Relaxed structures: Pt2Si

One point defect at a time was put into strained Pt2Si: Si vacancy; Pt vacancy. The perfect cell has 24 atoms. Its lattice was held, and the atoms relaxed.

A neutral Si vacancy in Pt2Si (Fmmm), under +1.2% of biaxial strain in the (110) plane, 24-atom cell, relaxed in PBEsol (VASP):
{"group": "Fmmm", "cell": {"a": 11.031, "b": 11.244, "c": 12.044}, "sites": [["Pt", "32p", 0.1232, 0.1232, 0.1233], ["Pt", "32p", 0.125, 0.125, 0.3751], ["Si", "4b", 0, 0, 0.5], ["Si", "8c", 0, 0.25, 0.25], ["Si", "8d", 0.25, 0, 0.25], ["Si", "8e", 0.25, 0.25, 0]]}

A neutral Pt vacancy in Pt2Si (Fmmm), under +1.2% of biaxial strain in the (110) plane, 24-atom cell, relaxed in PBEsol (VASP):
{"group": "F222", "cell": {"a": 11.031, "b": 11.244, "c": 12.044}, "sites": [["Pt", "4a", 0, 0, 0], ["Pt", "4b", 0, 0, 0.5], ["Pt", "4d", 0.25, 0.25, 0.75], ["Pt", "8e", 0.2494, 0, 0], ["Pt", "8f", 0, 0.2495, 0], ["Pt", "8g", 0, 0, 0.2518], ["Pt", "8h", 0.25, 0.25, 0.5037], ["Pt", "8i", 0.25, 0.0047, 0.25], ["Pt", "8j", 0.0065, 0.25, 0.25], ["Si", "16k", 0.1237, 0.1242, 0.8729], ["Si", "16k", 0.1293, 0.1285, 0.3748]]}
